Computed properties of Pt5Li4 (I4/mmm)

This crystal was built from Au5Ag4 (I4/mmm) by replacing Ag by Li, then replacing Au by Pt.

Structure relaxed by r2SCAN in the program VASP. Relaxed separately: PBEsol (VASP), the machine-learned potential PET-OMat-S and GAM (VASP).

Computing times, on virtual CPUs of a shared Intel Xeon server
Method | k-points | One run
r2SCAN (VASP) | 8×8×8 | not given
r2SCAN (GPAW) | 8×8×8 | 3.3 min on 8 CPUs
PBEsol (VASP) | 8×8×8 | not given
GAM (VASP) | 8×8×8 | not given
LAK (VASP) | 8×8×8 | not given
PET-OMat-S | n/a | under 1 s on 1 CPU
One run is the wall time to compute the 9-atom cell from scratch, at fixed geometry with those k-points, plus any analysis of its bands, orbitals and charges, which differs between methods.

GAM is a nonseparable gradient functional of the Minnesota family, made for molecules, including those with transition metals. The density of states is a broadened average over interpolated bands, and can be 20% or more from the value at the Fermi level itself.

The crystal is tetragonal (I4/mmm). Its primitive cell in extended XYZ format, in Å:
9
Lattice="-4.1288 4.1288 1.9067 4.1288 -4.1288 1.9067 4.1288 4.1288 -1.9067" pbc="T T T"
Li 2.547 0 0
Li 5.711 0 0
Li 0 2.547 0
Li 0 5.711 0
Pt 0 0 0
Pt 2.725 2.725 0
Pt 1.403 1.403 1.907
Pt 1.403 -1.403 1.907
Pt -1.403 1.403 1.907

Property | r2SCAN | PBEsol | PET-OMat-S | GAM
Formation energy (eV/atom) | −0.485 | −0.401 | −0.458 | −0.199
Volume per atom (Å³) | 14.45 | 14.15 | 14.74 | 15.51
Bulk modulus (GPa) | n/a | n/a | 112 | n/a
Density of states at E_F (states/eV per atom) | 0.53 | 0.60 | n/a | 0.49

It has no band gap in r2SCAN, and the states at the Fermi level are mainly Pt d.

At 0 K, PET-OMat-S finds no imaginary vibration in a supercell of 72 atoms.